Relaxed structures: Ga4AlPSb4

One point defect at a time was put into Ga4AlPSb4: Sb vacancy (site 3 of 4); F interstitial. The perfect cell has 30 atoms. Its lattice was held, and the atoms relaxed.

A neutral Sb vacancy (site 3 of 4) in Ga4AlPSb4 (Cm), 30-atom cell, relaxed in PBE (VASP):
29
Lattice="-7.1132 -6.4586 0.0071 -7.1132 6.4586 0.0071 5.1824 0 -9.155" pbc="T T T"
Ga 4.7 -0.007 -9.099
Ga -1.929 -2.087 -8.945
Ga -1.965 2.134 -8.901
Sb 0.746 -2.241 -8.663
Sb 0.731 2.159 -8.712
Ga -5.581 1.734 -7.697
Ga 1.523 -0.035 -7.306
Ga -5.473 -2.314 -7.176
P -3.267 2.135 -6.886
P -3.136 -2.115 -6.84
P -10.319 0.004 -6.835
Ga -2.586 -4.317 -5.65
Ga -2.645 0.058 -5.716
Ga -2.704 4.291 -5.658
Sb -7.03 2.099 -5.291
Sb -7.141 -2.098 -5.095
Sb -0.013 0.001 -5.098
Al -6.42 -4.29 -3.683
Al -6.432 4.251 -3.738
Al -6.584 0.068 -3.615
Sb -3.908 0.047 -3.331
Sb -3.795 -4.401 -3.21
Sb -3.832 4.539 -3.164
Ga -3.256 2.238 -1.961
Ga -3.293 -2.12 -1.921
Sb -7.743 -4.216 -1.312
Sb -7.749 4.221 -1.348
Sb -7.864 0.031 -1.227
Ga -10.634 0.153 -1.153

A neutral F interstitial in Ga4AlPSb4 (Cm), 30-atom cell, relaxed in PBE (VASP):
31
Lattice="-7.1132 -6.4586 0.0071 -7.1132 6.4586 0.0071 5.1824 0 -9.155" pbc="T T T"
Ga -2.017 -2.175 -8.908
Ga -9.13 0.023 -8.901
Ga -2.037 2.153 -8.888
Sb 0.683 -2.125 -8.678
Sb -6.43 -0.028 -8.67
Sb 0.683 2.153 -8.626
Ga -5.525 2.153 -7.41
Ga -5.637 -2.145 -7.225
Ga 1.476 -0.007 -7.232
P -3.253 -2.143 -6.851
P 3.86 -0.01 -6.858
P -3.185 2.153 -6.792
Ga -2.745 -4.306 -5.761
Ga -2.558 -0.022 -5.684
Ga -2.557 4.327 -5.684
Sb -7.241 2.153 -5.376
Sb -7.072 -1.979 -4.953
Sb 0.041 -0.174 -4.96
Al -6.542 -4.306 -3.691
Al -6.459 0.44 -3.458
Al -6.459 3.866 -3.458
Sb -3.883 -4.306 -3.317
Sb -3.822 0.005 -3.319
Sb -3.822 4.301 -3.319
F -6.091 2.153 -2.622
Ga -3.275 -2.14 -1.883
Ga -10.388 -0.013 -1.876
Ga -3.19 2.153 -1.833
Sb -7.711 -4.306 -1.255
Sb -7.821 -0.023 -1.182
Sb -7.821 4.329 -1.182
